Relaxed structures: Sc5Co4Pd

Films of Sc5Co4Pd were cut with (110) or (101) faces. Each has the bulk's composition, and bare surfaces. Indices refer to the conventional cell of the ordered crystal (P4/mmm). The in-plane lattice was held at the bulk's, and all atoms relaxed.

The (101) surface of Sc5Co4Pd (P4/mmm), 9.1 Å film, relaxed in r2SCAN:
30
Lattice="16.3721 0 0 0 3.1013 0 0 0 21.4696" pbc="T T F"
Sc 9.648 0 6.548
Co 1.298 1.551 6.873
Sc 12.735 0 7.217
Co 4.384 1.551 7.433
Pd 7.735 1.551 7.619
Sc 15.897 0 7.654
Co 10.895 1.551 8.213
Sc 2.586 0 8.333
Sc 5.67 0 8.773
Co 13.944 1.551 8.879
Sc 9.038 0 9.537
Co 0.658 1.551 9.524
Sc 12.112 0 10.168
Co 3.834 1.551 10.169
Sc 15.197 0 10.735
Pd 7.011 1.551 10.735
Sc 1.91 0 11.301
Co 10.188 1.551 11.3
Sc 4.985 0 11.933
Co 13.364 1.551 11.946
Co 0.079 1.551 12.591
Sc 8.353 0 12.696
Sc 11.436 0 13.137
Co 3.128 1.551 13.256
Sc 14.497 0 13.816
Pd 6.288 1.551 13.851
Co 9.638 1.551 14.037
Sc 1.287 0 14.252
Co 12.725 1.551 14.597
Sc 4.375 0 14.921

The (101) surface of Sc5Co4Pd (P4/mmm), 9.1 Å film, relaxed in PBEsol:
30
Lattice="16.233 0 0 0 3.0749 0 0 0 21.4696" pbc="T T F"
Sc 9.586 0 6.577
Co 1.296 1.537 6.942
Sc 12.633 0 7.237
Co 4.338 1.537 7.485
Pd 7.665 1.537 7.633
Sc 15.765 0 7.682
Co 10.793 1.537 8.212
Sc 2.565 0 8.389
Sc 5.627 0 8.795
Co 13.827 1.537 8.884
Sc 8.961 0 9.541
Co 0.646 1.537 9.551
Sc 12.009 0 10.156
Co 3.808 1.537 10.197
Sc 15.068 0 10.735
Pd 6.952 1.537 10.735
Sc 1.895 0 11.314
Co 10.095 1.537 11.272
Sc 4.942 0 11.928
Co 13.258 1.537 11.919
Co 0.076 1.537 12.586
Sc 8.276 0 12.674
Sc 11.339 0 13.081
Co 3.11 1.537 13.257
Sc 14.371 0 13.787
Pd 6.239 1.537 13.837
Co 9.566 1.537 13.984
Sc 1.27 0 14.233
Co 12.607 1.537 14.527
Sc 4.317 0 14.893
